Crystal record: ScCoTeSe (P3m1)

The starting structure is that of ScTe (P6_3/mmc), with half of the Te replaced by Se and half of the Sc replaced by Co in one ordered arrangement.

Structure relaxed by LDA in the program GPAW. Relaxed separately: the machine-learned potential PET-OMat-S.

Computing times, on virtual CPUs of a shared server
Method | k-points | One run
LDA (GPAW) | 11×11×6 | 2 min on 2 CPUs
PET-OMat-S | n/a | under 1 s on 1 CPU
One run is the wall time to compute the 4-atom cell from scratch, at fixed geometry with those k-points, plus any analysis of its bands, orbitals and charges, which differs between methods.

The density of states is a broadened average over interpolated bands, and can be 20% or more from the value at the Fermi level itself. The properties listed below are for a state with no moment on Co. The Fermi velocity is from interpolated bands, which at times puts it 10 to 20% too low.

The crystal is trigonal (P3m1). Its primitive cell in extended XYZ format, in Å:
4
Lattice="3.6748 0 0 -1.8374 3.1824 0 0 0 6.0986" pbc="T T T"
Sc 0 0 3.177
Co 0 0 6.017
Se 1.837 1.061 4.803
Te 0 2.122 1.249

Property | LDA | PET-OMat-S
Formation energy (eV/atom) | −0.849 | −0.762
Volume per atom (Å³) | 17.83 | 21.03
Bulk modulus (GPa) | n/a | 58
Density of states at E_F (states/eV per atom) | 0.77 | n/a
Mean Fermi velocity (10⁵ m/s) | 3.0 | n/a

It has no band gap in LDA, and the states at the Fermi level are mainly Co d and Sc d.

At 0 K, PET-OMat-S finds no imaginary vibration in a supercell of 32 atoms.